Relaxed structures: SrHfS3

In SrHfS3, every Sr atom was replaced by Mg or Ba. Each began in the structure of SrHfS3, and the atoms and the lattice relaxed within its symmetry.

SrHfS3 (P4mm), unstable to distortion according to a learned potential, relaxed in PBEsol (VASP):
{"group": "P4mm", "cell": {"a": 4.908, "c": 4.996}, "sites": [["Hf", "1a", 0, 0, 0.9989], ["S", "1a", 0, 0, 0.4765], ["S", "2c", 0, 0.5, 0.9478], ["Sr", "1b", 0.5, 0.5, 0.5729]]}

BaHfS3 (P4mm), held on the lattice of SrHfS3, relaxed in PBEsol (VASP):
{"group": "P4mm", "cell": {"a": 4.909, "c": 4.996}, "sites": [["Ba", "1b", 0.5, 0.5, 0.5011], ["Hf", "1a", 0, 0, 0.0016], ["S", "1a", 0, 0, 0.4888], ["S", "2c", 0, 0.5, 0.9762]]}
